Relaxed structures: Ti2PdIn

One point defect at a time was put into Ti2PdIn: Pd vacancy; C interstitial. The perfect cell has 32 atoms. Its lattice was held, and the atoms relaxed.

Ti2PdIn (P4/mmm), relaxed in r2SCAN:
{"group": "P4/mmm", "cell": {"a": 3.982, "c": 4.283}, "sites": [["In", "1c", 0.5, 0.5, 0], ["Pd", "1a", 0, 0, 0], ["Ti", "2e", 0, 0.5, 0.5]]}

Ti2PdIn (P4/mmm), relaxed in r2SCAN+SOC:
{"group": "P4/mmm", "cell": {"a": 3.981, "c": 4.283}, "sites": [["In", "1c", 0.5, 0.5, 0], ["Pd", "1a", 0, 0, 0], ["Ti", "2e", 0, 0.5, 0.5]]}

A neutral Pd vacancy in Ti2PdIn (P4/mmm), 32-atom cell, relaxed in r2SCAN:
{"group": "I4/mmm", "cell": {"a": 11.264, "c": 8.566}, "sites": [["In", "8i", 0, 0.2492, 0], ["In", "8j", 0, 0.2506, 0.5], ["Pd", "2b", 0, 0, 0.5], ["Pd", "4c", 0, 0.5, 0], ["Pd", "8h", 0.2478, 0.2478, 0], ["Ti", "16k", 0.1256, 0.3744, 0.25], ["Ti", "16m", 0.1263, 0.1263, 0.2516]]}

A neutral Pd vacancy in Ti2PdIn (P4/mmm), 32-atom cell, relaxed in PBEsol:
{"group": "I4/mmm", "cell": {"a": 11.187, "c": 8.47}, "sites": [["In", "8i", 0, 0.2481, 0], ["In", "8j", 0, 0.2505, 0.5], ["Pd", "2b", 0, 0, 0.5], ["Pd", "4c", 0, 0.5, 0], ["Pd", "8h", 0.2481, 0.2481, 0], ["Ti", "16k", 0.1253, 0.3747, 0.25], ["Ti", "16m", 0.1263, 0.1263, 0.2519]]}

A neutral Pd vacancy in Ti2PdIn (P4/mmm), 32-atom cell, relaxed in r2SCAN+SOC:
{"group": "I4/mmm", "cell": {"a": 11.259, "c": 8.567}, "sites": [["In", "8i", 0, 0.2493, 0], ["In", "8j", 0, 0.2506, 0.5], ["Pd", "2b", 0, 0, 0.5], ["Pd", "4c", 0, 0.5, 0], ["Pd", "8h", 0.2477, 0.2477, 0], ["Ti", "16k", 0.1256, 0.3744, 0.25], ["Ti", "16m", 0.1262, 0.1262, 0.2515]]}

A neutral C interstitial in Ti2PdIn (P4/mmm), 32-atom cell, relaxed in r2SCAN:
{"group": "I4/mmm", "cell": {"a": 11.264, "c": 8.566}, "sites": [["C", "2b", 0, 0, 0.5], ["In", "16n", 0, 0.2511, 0.2501], ["Pd", "4d", 0, 0.5, 0.25], ["Pd", "4e", 0, 0, 0.2335], ["Pd", "8f", 0.25, 0.25, 0.25], ["Ti", "8h", 0.1267, 0.1267, 0], ["Ti", "8h", 0.1288, 0.1288, 0.5], ["Ti", "16l", 0.1222, 0.3764, 0]]}

A neutral C interstitial in Ti2PdIn (P4/mmm), 32-atom cell, relaxed in PBEsol:
{"group": "I4/mmm", "cell": {"a": 11.187, "c": 8.47}, "sites": [["C", "2b", 0, 0, 0.5], ["In", "16n", 0, 0.2506, 0.2507], ["Pd", "4d", 0, 0.5, 0.25], ["Pd", "4e", 0, 0, 0.2369], ["Pd", "8f", 0.25, 0.25, 0.25], ["Ti", "8h", 0.1262, 0.1262, 0], ["Ti", "8h", 0.1297, 0.1297, 0.5], ["Ti", "16l", 0.1213, 0.3761, 0]]}

A neutral C interstitial in Ti2PdIn (P4/mmm), 32-atom cell, relaxed in r2SCAN+SOC:
{"group": "I4/mmm", "cell": {"a": 11.259, "c": 8.567}, "sites": [["C", "2b", 0, 0, 0.5], ["In", "16n", 0, 0.2511, 0.2499], ["Pd", "4d", 0, 0.5, 0.25], ["Pd", "4e", 0, 0, 0.2333], ["Pd", "8f", 0.25, 0.25, 0.25], ["Ti", "8h", 0.1268, 0.1268, 0], ["Ti", "8h", 0.1288, 0.1288, 0.5], ["Ti", "16l", 0.1224, 0.3765, 0]]}
